Trigonal TiAlSc2O6 from first principles

This crystal was built from LaYSc2O6 (R32; itself made from LaAlO3 by substitution) by replacing La by Ti, then replacing Y by Al.

Method
PBE: plane-wave DFT (VASP), gave the structure
MACE-MPA-0: machine-learned potential, relaxed for itself
SCAN: meta-GGA DFT (VASP), at the PBE geometry

Computing times, on virtual CPUs of a shared server
Method | k-points | One run
PBE (VASP) | 7×7×7 | 2.3 min on 4 CPUs
SCAN (VASP) | 7×7×7 | 13 min on 2 CPUs
MACE-MPA-0 | n/a | under 1 s on 1 CPU
One run is the wall time to compute the 10-atom cell from scratch, at fixed geometry with those k-points, plus any analysis of its bands, orbitals and charges, which differs between methods.

A machine-learned potential finds that this structure, once disturbed, distorts and gains at least 148 meV per atom. The spins were started parallel, and another order may lie lower.

Structure
The crystal is trigonal, R32 (No. 155, hexagonal axes), with a = 5.338 Å, c = 14.444 Å. Its sites are O 9d (0, 0.3269, 0), 9e (0, 0.6489, 1/2); Sc 6c (0, 0, 0.2538); Al 3a (0, 0, 0); Ti 3b (0, 0, 1/2). Sc has 6 O at 2.13 to 2.14 Å; Ti has 3 O at 1.87 Å; Al has 3 O at 1.75 Å.

Properties
Property | Method and value
Band gap (eV) | PBE gives 0.37, SCAN gives 1.12
Formation energy (eV/atom) | PBE gives −3.001, MACE-MPA-0 gives −3.159
Spin moment per atom (μB) | PBE gives 0.10, SCAN gives 0.10
Volume per atom (Å³) | PBE gives 11.88, MACE-MPA-0 gives 11.69
Bulk modulus (GPa) | MACE-MPA-0 gives 148
Harmonic-mean electron mass (m_e) | PBE gives 1.773
Harmonic-mean hole mass (m_e) | PBE gives 3.97

In PBE the valence edge is mainly Ti d; the conduction edge is mainly Ti d and Sc d.

Stability
At 0 K, MACE-MPA-0 finds it unstable, with imaginary vibration at the zone centre (down to 213i cm⁻¹).